Relaxed structures: NbWS4

In NbWS4, one S atom in 16 (next to 3 Nb) was replaced by P, Cl or Br. All runs used one cell of 24 atoms, in which the atoms and the lattice relaxed.

P substituting for S (next to 3 Nb) in NbWS4 (P-6m2), 1 in 16, relaxed in PBE+D3(BJ) (VASP):
{"group": "P3m1", "cell": {"a": 6.449, "c": 11.964}, "sites": [["Nb", "1b", "1/3", "2/3", 0.0001], ["Nb", "3d", 0.3315, 0.1657, 0.9988], ["P", "1a", 0, 0, 0.8649], ["S", "1a", 0, 0, 0.1335], ["S", "1b", "1/3", "2/3", 0.3713], ["S", "1b", "1/3", "2/3", 0.6299], ["S", "3d", 0.0008, 0.5004, 0.1333], ["S", "3d", 0.0015, 0.5008, 0.8665], ["S", "3d", 0.332, 0.166, 0.6299], ["S", "3d", 0.3339, 0.1669, 0.3711], ["W", "1a", 0, 0, 0.4998], ["W", "3d", 0, 0.5, 0.5007]]}

Cl substituting for S (next to 3 Nb) in NbWS4 (P-6m2), 1 in 16, relaxed in PBE+D3(BJ) (VASP):
{"group": "P3m1", "cell": {"a": 6.441, "c": 12.049}, "sites": [["Cl", "1a", 0, 0, 0.8663], ["Nb", "1b", "1/3", "2/3", 0.0023], ["Nb", "3d", 0.3465, 0.1732, 0.0019], ["S", "1a", 0, 0, 0.1275], ["S", "1b", "1/3", "2/3", 0.3704], ["S", "1b", "1/3", "2/3", 0.6277], ["S", "3d", 0.0019, 0.5009, 0.8683], ["S", "3d", 0.3329, 0.1664, 0.3704], ["S", "3d", 0.334, 0.167, 0.6276], ["S", "3d", 0.5002, 0.0004, 0.1351], ["W", "1a", 0, 0, 0.4992], ["W", "3d", 0.0001, 0.5001, 0.4989]]}

Br substituting for S (next to 3 Nb) in NbWS4 (P-6m2), 1 in 16, relaxed in PBE+D3(BJ) (VASP):
{"group": "P3m1", "cell": {"a": 6.458, "c": 12.128}, "sites": [["Br", "1a", 0, 0, 0.8567], ["Nb", "1b", "1/3", "2/3", 0.0049], ["Nb", "3d", 0.3483, 0.1741, 0.0044], ["S", "1a", 0, 0, 0.1274], ["S", "1b", "1/3", "2/3", 0.3701], ["S", "1b", "1/3", "2/3", 0.6256], ["S", "3d", 0.0004, 0.5002, 0.1366], ["S", "3d", 0.0018, 0.5009, 0.8717], ["S", "3d", 0.3328, 0.1664, 0.3702], ["S", "3d", 0.3346, 0.1673, 0.6252], ["W", "1a", 0, 0, 0.498], ["W", "3d", 0.0003, 0.5002, 0.4976]]}
